Crystal record: HYSe2 (R3m)

HYSe2 was modelled from KYSe2 (R3m) by replacing K by H.

We optimised the atoms and lattice with plane-wave r2SCAN in VASP, keeping the symmetry. For comparison we relaxed it with PBEsol (Quantum ESPRESSO) and the machine-learned potential PET-OMat-S.

Computing times, on virtual CPUs of a shared Intel Xeon server
Method | k-points | One run
r2SCAN (VASP) | 10×10×10 | not given
r2SCAN (GPAW) | 10×10×10 | 3 min on 8 CPUs
PBEsol (Quantum ESPRESSO) | 10×10×10 | not given
TPSS (VASP) | 10×10×10 | not given
HSE06 (VASP) | 4×4×4 | not given
PET-OMat-S | n/a | under 1 s on 1 CPU
One run is the wall time to compute the 4-atom cell from scratch, at fixed geometry with those k-points, plus any analysis of its bands, orbitals and charges, which differs between methods. Semilocal runs correct the energies, forces and stresses of HSE06 (VASP) for a coarse k-mesh, and a single run's time leaves them out.

An atom moved by 1.2 Å as the cell relaxed, so its bonds may not be those that it was built with. A machine-learned potential finds that this structure, once disturbed, distorts and gains at least 281 meV per atom.

Formation energy (eV/atom): r2SCAN gives −0.905, PBEsol gives −0.808, PET-OMat-S gives −0.788
Volume per atom (Å³): r2SCAN gives 24.94, PBEsol gives 23.50, PET-OMat-S gives 26.41
Highest TO phonon at Γ (cm⁻¹): PBEsol gives 1043, PET-OMat-S gives 1010

It has no band gap in r2SCAN. SG4 in the program VASP has no result, as it relaxes the crystal to another structure. The hybrid SCAN0 in the program VASP has no result, as it ends with partly filled bands, in which exact exchange at long range can trap a run.

At 0 K, PBEsol finds it unstable, with imaginary vibration at the zone centre (down to 1003i cm⁻¹).

The crystal is trigonal (R3m). Its primitive cell in extended XYZ format, in Å:
4
Lattice="-1.9517 3.3804 0 1.9517 3.3804 0 -1.9517 -1.1268 -7.5602" pbc="T T T"
H -1.952 3.38 -1.297
Se -1.952 1.127 -5.099
Se 0 2.254 -1.525
Y -1.952 3.38 -3.594

Y has 1 H at 2.30 and 6 Se at 2.71 to 3.06 Å.